Computed properties of Bi3AlO6 (R3)

Bi3AlO6 was derived from In3AlO6 (R3; itself made from In2O3 by substitution) by replacing In by Bi.

Structure relaxed by PBEsol in the program VASP. Also run on that structure: the hybrid PBEsol0 (VASP) and r2SCAN (GPAW). Relaxed separately: the machine-learned potential SevenNet-l3i5.

Computing times, on virtual CPUs of a shared server
Method | k-points | One run
PBEsol (VASP) | 5×5×5 | not given
r2SCAN (GPAW) | 5×5×5 | 10 min on 2 CPUs
PBEsol0 (VASP) | 3×3×3 | not given
SevenNet-l3i5 | n/a | 1.2 s on 1 CPU
One run is the wall time to compute the 10-atom cell from scratch, at fixed geometry with those k-points, plus any analysis of its bands, orbitals and charges, which differs between methods.

The PBEsol0 k-mesh misses a band edge, which was reached by a step of 0.33 eV along the PBEsol bands. Spin-orbit coupling is left out of the properties listed below, though the crystal holds Bi.

Property | Method and value
Band gap (eV) | PBEsol gives 2.17, PBEsol0 gives 3.94, r2SCAN gives 2.57
Formation energy (eV/atom) | PBEsol gives −1.636, SevenNet-l3i5 gives −1.548
Volume per atom (Å³) | PBEsol gives 13.98, SevenNet-l3i5 gives 14.49
Bulk modulus (GPa) | SevenNet-l3i5 gives 93
Harmonic-mean hole mass (m_e) | PBEsol gives 1.57

In PBEsol the gap is indirect; the valence edge is mainly O p; the conduction edge is mainly Bi p and O p.

At 0 K, SevenNet-l3i5 finds no imaginary vibration in a supercell of 80 atoms.

{"space_group": "R3 (No. 146, hexagonal axes)", "abc_angstrom": [5.778, 5.778, 14.509], "angles": [90, 90, 120], "sites": [["O", "9b", 0.3435, 0.2621, 0.2456], ["O", "9b", 0.4281, 0.0628, 0.0919], ["Al", "3a", 0, 0, 0.8497], ["Bi", "3a", 0, 0, 0.362], ["Bi", "3a", 0, 0, 0.1402], ["Bi", "3a", 0, 0, 0.6356]]}

Al has 6 O at 1.93 to 1.98 Å; Bi has 6 O at 2.26 to 2.51 Å.